Relaxed structures: NiMoO4

Biaxial strain was applied to NiMoO4 in the (001) plane. Positive strain is tensile. The atoms and the rest of the lattice relaxed, so that the only stress is the imposed one.

NiMoO4 (C2/m), spin-polarized, relaxed in HSE06:
{"group": "C2/m", "cell": {"a": 9.6, "b": 8.785, "c": 7.629, "beta": 114.01}, "sites": [["Mo", "4h", 0, 0.2184, 0.5], ["Mo", "4i", 0.2188, 0, 0.8615], ["Ni", "4g", 0, 0.1862, 0], ["Ni", "4i", 0.1858, 0, 0.3433], ["O", "4i", 0.15, 0, 0.0592], ["O", "4i", 0.1529, 0, 0.5895], ["O", "8j", 0.0008, 0.1512, 0.7358], ["O", "8j", 0.1539, 0.3375, 0.5785], ["O", "8j", 0.1619, 0.3463, 0.0784]]}

NiMoO4 (C2/m), spin-polarized, relaxed in PBEsol:
{"group": "C2/m", "cell": {"a": 9.466, "b": 8.645, "c": 7.639, "beta": 114.2}, "sites": [["Mo", "4h", 0, 0.2174, 0.5], ["Mo", "4i", 0.2183, 0, 0.8625], ["Ni", "4g", 0, 0.1854, 0], ["Ni", "4i", 0.1857, 0, 0.3435], ["O", "4i", 0.1498, 0, 0.0648], ["O", "4i", 0.1524, 0, 0.5867], ["O", "8j", 0.0008, 0.1507, 0.74], ["O", "8j", 0.1588, 0.34, 0.5808], ["O", "8j", 0.1592, 0.3413, 0.0765]]}

NiMoO4 (C2/m), spin-polarized, relaxed in r2SCAN+rVV10:
{"group": "C2/m", "cell": {"a": 9.526, "b": 8.711, "c": 7.613, "beta": 114.08}, "sites": [["Mo", "4h", 0, 0.2194, 0.5], ["Mo", "4i", 0.2201, 0, 0.8626], ["Ni", "4g", 0, 0.1851, 0], ["Ni", "4i", 0.1849, 0, 0.3428], ["O", "4i", 0.1504, 0, 0.0625], ["O", "4i", 0.1533, 0, 0.588], ["O", "8j", 0.0009, 0.1515, 0.7383], ["O", "8j", 0.1576, 0.3397, 0.5803], ["O", "8j", 0.1596, 0.3426, 0.077]]}

NiMoO4 (C2/m), +0.8% biaxial strain in the (001) plane, spin-polarized, relaxed in HSE06:
{"group": "C2/m", "cell": {"a": 9.675, "b": 8.855, "c": 7.599, "beta": 114.34}, "sites": [["Mo", "4h", 0, 0.2193, 0.5], ["Mo", "4i", 0.22, 0, 0.8637], ["Ni", "4g", 0, 0.1865, 0], ["Ni", "4i", 0.1863, 0, 0.3448], ["O", "4i", 0.1493, 0, 0.0597], ["O", "4i", 0.1532, 0, 0.591], ["O", "8j", 0.0003, 0.1508, 0.7352], ["O", "8j", 0.1533, 0.3375, 0.579], ["O", "8j", 0.1615, 0.3473, 0.0756]]}

NiMoO4 (C2/m), +0.8% biaxial strain in the (001) plane, spin-polarized, relaxed in PBEsol:
{"group": "C2/m", "cell": {"a": 9.542, "b": 8.714, "c": 7.614, "beta": 114.7}, "sites": [["Mo", "4h", 0, 0.2181, 0.5], ["Mo", "4i", 0.2193, 0, 0.8648], ["Ni", "4g", 0, 0.1857, 0], ["Ni", "4i", 0.1862, 0, 0.3452], ["O", "4i", 0.1492, 0, 0.0653], ["O", "4i", 0.1524, 0, 0.5879], ["O", "8j", 0.0009, 0.15, 0.7397], ["O", "8j", 0.1582, 0.3399, 0.5808], ["O", "8j", 0.1587, 0.3423, 0.0738]]}

NiMoO4 (C2/m), +0.8% biaxial strain in the (001) plane, spin-polarized, relaxed in r2SCAN:
{"group": "C2/m", "cell": {"a": 9.634, "b": 8.817, "c": 7.597, "beta": 114.38}, "sites": [["Mo", "4h", 0, 0.2204, 0.5], ["Mo", "4i", 0.2213, 0, 0.8645], ["Ni", "4g", 0, 0.1857, 0], ["Ni", "4i", 0.1858, 0, 0.3445], ["O", "4i", 0.1492, 0, 0.0619], ["O", "4i", 0.1539, 0, 0.5901], ["O", "8j", 0.0002, 0.1509, 0.2632], ["O", "8j", 0.1562, 0.3397, 0.5807], ["O", "8j", 0.1592, 0.3443, 0.074]]}

NiMoO4 (C2/m), +0.8% biaxial strain in the (001) plane, spin-polarized, relaxed in r2SCAN+rVV10:
{"group": "C2/m", "cell": {"a": 9.602, "b": 8.782, "c": 7.585, "beta": 114.52}, "sites": [["Mo", "4h", 0, 0.2201, 0.5], ["Mo", "4i", 0.2211, 0, 0.865], ["Ni", "4g", 0, 0.1855, 0], ["Ni", "4i", 0.1855, 0, 0.3445], ["O", "4i", 0.1498, 0, 0.063], ["O", "4i", 0.1535, 0, 0.5896], ["O", "8j", 0.0007, 0.1509, 0.7378], ["O", "8j", 0.157, 0.3397, 0.5806], ["O", "8j", 0.1591, 0.3436, 0.074]]}

NiMoO4 (C2/m), +1.6% biaxial strain in the (001) plane, spin-polarized, relaxed in HSE06:
{"group": "C2/m", "cell": {"a": 9.752, "b": 8.925, "c": 7.565, "beta": 114.6}, "sites": [["Mo", "4h", 0, 0.2205, 0.5], ["Mo", "4i", 0.2214, 0, 0.8658], ["Ni", "4g", 0, 0.1867, 0], ["Ni", "4i", 0.1867, 0, 0.3462], ["O", "4i", 0.1486, 0, 0.0599], ["O", "4i", 0.1539, 0, 0.5928], ["O", "8j", 0.0003, 0.1506, 0.2655], ["O", "8j", 0.1525, 0.3378, 0.5796], ["O", "8j", 0.1609, 0.3483, 0.0727]]}

NiMoO4 (C2/m), +1.6% biaxial strain in the (001) plane, spin-polarized, relaxed in PBEsol:
{"group": "C2/m", "cell": {"a": 9.617, "b": 8.783, "c": 7.586, "beta": 115.15}, "sites": [["Mo", "4h", 0, 0.2188, 0.5], ["Mo", "4i", 0.2204, 0, 0.8669], ["Ni", "4g", 0, 0.1861, 0], ["Ni", "4i", 0.1867, 0, 0.3467], ["O", "4i", 0.1487, 0, 0.0658], ["O", "4i", 0.1525, 0, 0.5892], ["O", "8j", 0.0008, 0.1494, 0.7394], ["O", "8j", 0.1575, 0.3399, 0.5808], ["O", "8j", 0.1583, 0.3433, 0.0712]]}

NiMoO4 (C2/m), +1.6% biaxial strain in the (001) plane, spin-polarized, relaxed in r2SCAN:
{"group": "C2/m", "cell": {"a": 9.711, "b": 8.887, "c": 7.565, "beta": 114.7}, "sites": [["Mo", "4h", 0, 0.2215, 0.5], ["Mo", "4i", 0.2226, 0, 0.8667], ["Ni", "4g", 0, 0.1861, 0], ["Ni", "4i", 0.1863, 0, 0.346], ["O", "4i", 0.1485, 0, 0.0621], ["O", "4i", 0.1544, 0, 0.5918], ["O", "8j", 0.0007, 0.1506, 0.2639], ["O", "8j", 0.1555, 0.3399, 0.5812], ["O", "8j", 0.1587, 0.3453, 0.0711]]}

NiMoO4 (C2/m), +1.6% biaxial strain in the (001) plane, spin-polarized, relaxed in r2SCAN+rVV10:
{"group": "C2/m", "cell": {"a": 9.678, "b": 8.851, "c": 7.556, "beta": 114.91}, "sites": [["Mo", "4h", 0, 0.221, 0.5], ["Mo", "4i", 0.2223, 0, 0.8673], ["Ni", "4g", 0, 0.1859, 0], ["Ni", "4i", 0.186, 0, 0.3462], ["O", "4i", 0.1491, 0, 0.0634], ["O", "4i", 0.1539, 0, 0.5912], ["O", "8j", 0.0003, 0.1505, 0.7372], ["O", "8j", 0.1564, 0.3398, 0.581], ["O", "8j", 0.1585, 0.3446, 0.071]]}

NiMoO4 (C2/m), +2.4% biaxial strain in the (001) plane, spin-polarized, relaxed in HSE06:
{"group": "C2/m", "cell": {"a": 9.829, "b": 8.995, "c": 7.525, "beta": 114.74}, "sites": [["Mo", "4h", 0, 0.2223, 0.5], ["Mo", "4i", 0.2232, 0, 0.8679], ["Ni", "4g", 0, 0.1869, 0], ["Ni", "4i", 0.1871, 0, 0.3474], ["O", "4i", 0.1478, 0, 0.0598], ["O", "4i", 0.1549, 0, 0.5948], ["O", "8j", 0.0015, 0.1506, 0.2667], ["O", "8j", 0.1518, 0.3385, 0.5806], ["O", "8j", 0.16, 0.3492, 0.0697]]}

NiMoO4 (C2/m), +2.4% biaxial strain in the (001) plane, spin-polarized, relaxed in PBEsol:
{"group": "C2/m", "cell": {"a": 9.693, "b": 8.852, "c": 7.557, "beta": 115.53}, "sites": [["Mo", "4h", 0, 0.2197, 0.5], ["Mo", "4i", 0.2215, 0, 0.8689], ["Ni", "4g", 0, 0.1865, 0], ["Ni", "4i", 0.1872, 0, 0.3481], ["O", "4i", 0.1481, 0, 0.066], ["O", "4i", 0.1527, 0, 0.5904], ["O", "8j", 0.0007, 0.149, 0.7389], ["O", "8j", 0.1568, 0.34, 0.5809], ["O", "8j", 0.1578, 0.3443, 0.0687]]}

NiMoO4 (C2/m), +2.4% biaxial strain in the (001) plane, spin-polarized, relaxed in r2SCAN:
{"group": "C2/m", "cell": {"a": 9.788, "b": 8.957, "c": 7.529, "beta": 114.93}, "sites": [["Mo", "4h", 0, 0.2229, 0.5], ["Mo", "4i", 0.2241, 0, 0.8689], ["Ni", "4g", 0, 0.1863, 0], ["Ni", "4i", 0.1868, 0, 0.3473], ["O", "4i", 0.1477, 0, 0.062], ["O", "4i", 0.1551, 0, 0.5936], ["O", "8j", 0.0016, 0.1504, 0.2649], ["O", "8j", 0.1548, 0.3404, 0.582], ["O", "8j", 0.1579, 0.3463, 0.0682]]}

NiMoO4 (C2/m), +2.4% biaxial strain in the (001) plane, spin-polarized, relaxed in r2SCAN+rVV10:
{"group": "C2/m", "cell": {"a": 9.754, "b": 8.921, "c": 7.523, "beta": 115.21}, "sites": [["Mo", "4h", 0, 0.2222, 0.5], ["Mo", "4i", 0.2237, 0, 0.8695], ["Ni", "4g", 0, 0.1862, 0], ["Ni", "4i", 0.1865, 0, 0.3476], ["O", "4i", 0.1484, 0, 0.0635], ["O", "4i", 0.1545, 0, 0.5929], ["O", "8j", 0.0004, 0.1502, 0.2636], ["O", "8j", 0.1557, 0.34, 0.5815], ["O", "8j", 0.1579, 0.3455, 0.068]]}

NiMoO4 (C2/m), +2.4% biaxial strain in the (001) plane, other dimensions held, spin-polarized, relaxed in HSE06:
{"group": "C2/m", "cell": {"a": 9.829, "b": 8.995, "c": 7.661, "beta": 114.52}, "sites": [["Mo", "4h", 0, 0.2201, 0.5], ["Mo", "4i", 0.2209, 0, 0.8645], ["Ni", "4g", 0, 0.186, 0], ["Ni", "4i", 0.1864, 0, 0.3461], ["O", "4i", 0.1474, 0, 0.0568], ["O", "4i", 0.1545, 0, 0.5946], ["O", "8j", 0.0026, 0.1506, 0.2684], ["O", "8j", 0.1513, 0.3369, 0.5803], ["O", "8j", 0.1621, 0.3494, 0.0734]]}

NiMoO4 (C2/m), +2.4% biaxial strain in the (001) plane, other dimensions held, spin-polarized, relaxed in PBEsol:
{"group": "C2/m", "cell": {"a": 9.693, "b": 8.852, "c": 7.67, "beta": 114.72}, "sites": [["Mo", "4h", 0, 0.2185, 0.5], ["Mo", "4i", 0.2195, 0, 0.8645], ["Ni", "4g", 0, 0.186, 0], ["Ni", "4i", 0.1869, 0, 0.3458], ["O", "4i", 0.1472, 0, 0.0622], ["O", "4i", 0.1526, 0, 0.5899], ["O", "8j", 0.0011, 0.1492, 0.2631], ["O", "8j", 0.1558, 0.3391, 0.5811], ["O", "8j", 0.1598, 0.3446, 0.0731]]}

NiMoO4 (C2/m), +2.4% biaxial strain in the (001) plane, other dimensions held, spin-polarized, relaxed in r2SCAN:
{"group": "C2/m", "cell": {"a": 9.788, "b": 8.957, "c": 7.657, "beta": 114.49}, "sites": [["Mo", "4h", 0, 0.2211, 0.5], ["Mo", "4i", 0.2219, 0, 0.865], ["Ni", "4g", 0, 0.1857, 0], ["Ni", "4i", 0.1863, 0, 0.3455], ["O", "4i", 0.1473, 0, 0.059], ["O", "4i", 0.1548, 0, 0.5931], ["O", "8j", 0.0027, 0.1505, 0.2665], ["O", "8j", 0.154, 0.339, 0.5817], ["O", "8j", 0.16, 0.3465, 0.0723]]}

NiMoO4 (C2/m), +2.4% biaxial strain in the (001) plane, other dimensions held, spin-polarized, relaxed in r2SCAN+rVV10:
{"group": "C2/m", "cell": {"a": 9.755, "b": 8.921, "c": 7.644, "beta": 114.6}, "sites": [["Mo", "4h", 0, 0.2207, 0.5], ["Mo", "4i", 0.2216, 0, 0.8653], ["Ni", "4g", 0, 0.1857, 0], ["Ni", "4i", 0.1861, 0, 0.3455], ["O", "4i", 0.1478, 0, 0.0601], ["O", "4i", 0.1542, 0, 0.5922], ["O", "8j", 0.0017, 0.1504, 0.2653], ["O", "8j", 0.1548, 0.339, 0.5814], ["O", "8j", 0.1599, 0.3458, 0.0725]]}
